Relaxed structures: In2Ga2Se3Te

In In2Ga2Se3Te, every In atom was replaced by Na, Ag, Hg or Tl. Each began in the structure of In2Ga2Se3Te, and the atoms and the lattice relaxed within its symmetry.

Na2Ga2Se3Te (P3m1), held on the lattice of In2Ga2Se3Te, relaxed in PBE+D3(BJ) (GPAW):
{"group": "P3m1", "cell": {"a": 3.976, "c": 16.367}, "sites": [["Ga", "1a", 0, 0, 0.107], ["Ga", "1c", "2/3", "1/3", 0.5922], ["Na", "1a", 0, 0, 0.9172], ["Na", "1c", "2/3", "1/3", 0.4044], ["Se", "1b", "1/3", "2/3", 0.3056], ["Se", "1c", "2/3", "1/3", 0.1729], ["Se", "1c", "2/3", "1/3", 0.82], ["Te", "1b", "1/3", "2/3", 0.6808]]}
